Relaxed structures: Ca2AgO6I

In Ca2AgO6I, one Ag atom in 4 was replaced by Pd or Pt. All runs used one cell of 40 atoms, in which the atoms and the lattice relaxed.

Pd substituting for Ag in Ca2AgO6I (R3), 1 in 4, spin-polarized, relaxed in PBEsol (VASP):
{"group": "R3", "cell": {"a": 11.462, "c": 15.004}, "sites": [["Ag", "9b", 0.1669, 0.832, 0.339], ["Ca", "3a", 0, 0, 0.2646], ["Ca", "3a", 0, 0, 0.7825], ["Ca", "9b", 0.0001, 0.4999, 0.2593], ["Ca", "9b", 0.0032, 0.5021, 0.7797], ["I", "3a", 0, 0, 0.5739], ["I", "9b", 0.1655, 0.8319, 0.905], ["O", "9b", 0.0055, 0.634, 0.654], ["O", "9b", 0.0063, 0.864, 0.5076], ["O", "9b", 0.0068, 0.1341, 0.655], ["O", "9b", 0.0095, 0.3663, 0.5061], ["O", "9b", 0.0221, 0.8185, 0.8364], ["O", "9b", 0.0337, 0.1982, 0.9855], ["O", "9b", 0.1681, 0.4624, 0.9885], ["O", "9b", 0.1781, 0.698, 0.8418], ["Pd", "3a", 0, 0, 0.9954]]}

Pt substituting for Ag in Ca2AgO6I (R3), 1 in 4, spin-polarized, relaxed in PBEsol (VASP):
40
Lattice="-5.7033 -3.2264 5.0303 5.7638 -3.3724 5.0038 -0.0962 6.5997 5.0177" pbc="T T T"
O -1.254 -1.479 2.707
O 1.863 -0.322 2.695
O -0.78 1.802 2.744
I -2.895 -1.661 3.587
I 2.851 -1.6 3.614
I -0.036 3.287 3.578
Ca -0.056 -0.005 4.139
O -4.508 -1.812 4.723
O -2.169 -2.971 4.826
O 3.642 -0.338 4.849
O -1.506 3.471 4.847
O 3.69 -2.906 4.87
O 1.393 -1.666 4.889
O -2.251 -0.36 4.889
O 0.682 2.075 4.902
Ag -0.032 -3.351 5.132
Ag 2.827 1.666 5.103
Ag -2.885 1.759 5.128
Ca -2.907 -1.712 6.711
Ca -0.037 3.449 6.731
Ca 2.894 -1.696 6.751
O 4.829 1.146 7.479
O -3.555 3.528 7.496
O -1.305 -4.677 7.579
O 1.971 -3.685 7.623
O 1.614 0.032 7.649
O -4.143 0.066 7.609
O -0.794 1.365 7.601
O -0.749 -1.403 7.662
O 2.093 3.524 7.663
I 0.013 0.01 8.641
Ca -2.817 1.673 8.782
Ca 2.857 1.639 8.853
Ca 0.037 -3.31 8.991
O -1.49 0.129 9.846
O 0.826 1.285 9.841
O -4.853 1.468 9.782
Pt 5.44 2.953 9.812
O 0.693 -1.305 9.877
Ca -0.046 0.064 11.789
